Crystal record: In5Sb4Bi (Imm2)

The starting structure is that of InSb (F-43m), with 1/5 of the Sb replaced by Bi in one ordered arrangement.

PBEsol: plane-wave DFT (VASP), gave the structure
SevenNet-0: machine-learned potential, relaxed for itself

Computing times, on virtual CPUs of a shared server
Method | k-points | One run
PBEsol (VASP) | 5×5×5 | 3.3 min on 2 CPUs
SevenNet-0 | n/a | under 1 s on 1 CPU
One run is the wall time to compute the 10-atom cell from scratch, at fixed geometry with those k-points, plus any analysis of its bands, orbitals and charges, which differs between methods.

Method | Formation energy (eV/atom) | Bulk modulus (GPa)
PBEsol | −0.043 | 41
SevenNet-0 | −0.088 | 36

At 0 K, PBEsol finds no imaginary vibration at the zone centre.

The crystal is orthorhombic (Imm2). Its primitive cell in fractional coordinates:
a, b, c = 4.658, 6.536, 12.273 Å; α, β, γ = 74.56°, 100.94°, 90°
In 0 0.0091 0
In 0.6028 0.3943 0.2056
In 0.1998 0.7974 0.3996
In 0.8002 0.1971 0.6004
In 0.3972 0.5999 0.7944
Sb 0.1011 0.1498 0.2022
Sb 0.7013 0.5495 0.4026
Sb 0.2987 0.9521 0.5974
Sb 0.8989 0.352 0.7978
Bi 0.5 0.7488 0